Relaxed structures: Sn2Ge5Si

In Sn2Ge5Si, every Ge atom was replaced by C or Pb. Each began in the structure of Sn2Ge5Si, and the atoms and the lattice relaxed within its symmetry.

Sn2Ge5Si (Pmm2), relaxed in OFR2 (VASP):
{"group": "Pmm2", "cell": {"a": 4.132, "b": 4.136, "c": 11.707}, "sites": [["Ge", "1a", 0, 0, 0.4878], ["Ge", "1b", 0, 0.5, 0.3709], ["Ge", "1c", 0.5, 0, 0.1362], ["Ge", "1d", 0.5, 0.5, 0.2531], ["Ge", "1d", 0.5, 0.5, 0.7584], ["Si", "1b", 0, 0.5, 0.87], ["Sn", "1a", 0, 0, 0.0008], ["Sn", "1c", 0.5, 0, 0.6228]]}

Sn2Ge5Si (Pmm2), relaxed in vdW-DF2 (SIESTA):
{"group": "Pmm2", "cell": {"a": 4.357, "b": 4.39, "c": 12.384}, "sites": [["Ge", "1a", 0, 0, 0.4886], ["Ge", "1b", 0, 0.5, 0.3716], ["Ge", "1c", 0.5, 0, 0.1349], ["Ge", "1d", 0.5, 0.5, 0.2517], ["Ge", "1d", 0.5, 0.5, 0.759], ["Si", "1b", 0, 0.5, 0.8709], ["Sn", "1a", 0, 0, 0.9992], ["Sn", "1c", 0.5, 0, 0.6242]]}

Sn2C5Si (Pmm2), unstable to distortion according to a learned potential, relaxed in OFR2 (VASP):
{"group": "Pmm2", "cell": {"a": 2.628, "b": 3.124, "c": 12.491}, "sites": [["C", "1a", 0, 0, 0.5827], ["C", "1b", 0, 0.5, 0.7843], ["C", "1c", 0.5, 0, 0.6397], ["C", "1d", 0.5, 0.5, 0.2377], ["C", "1d", 0.5, 0.5, 0.7266], ["Si", "1c", 0.5, 0, 0.1643], ["Sn", "1a", 0, 0, 0.9181], ["Sn", "1b", 0, 0.5, 0.4466]]}

Sn2C5Si (Pmm2), unstable to distortion according to a learned potential, relaxed in vdW-DF2 (SIESTA):
{"group": "Pmm2", "cell": {"a": 2.717, "b": 3.233, "c": 13.721}, "sites": [["C", "1a", 0, 0, 0.588], ["C", "1b", 0, 0.5, 0.778], ["C", "1c", 0.5, 0, 0.6407], ["C", "1d", 0.5, 0.5, 0.2347], ["C", "1d", 0.5, 0.5, 0.7249], ["Si", "1c", 0.5, 0, 0.1702], ["Sn", "1a", 0, 0, 0.9089], ["Sn", "1b", 0, 0.5, 0.4547]]}

Sn2Pb5Si (Pmm2), unstable to distortion according to a learned potential, relaxed in vdW-DF2 (SIESTA):
{"group": "Pmm2", "cell": {"a": 4.838, "b": 4.93, "c": 14.629}, "sites": [["Pb", "1a", 0, 0, 0.4848], ["Pb", "1b", 0, 0.5, 0.8952], ["Pb", "1c", 0.5, 0, 0.6249], ["Pb", "1d", 0.5, 0.5, 0.2306], ["Pb", "1d", 0.5, 0.5, 0.7584], ["Si", "1c", 0.5, 0, 0.1236], ["Sn", "1a", 0, 0, 0.0227], ["Sn", "1b", 0, 0.5, 0.3598]]}
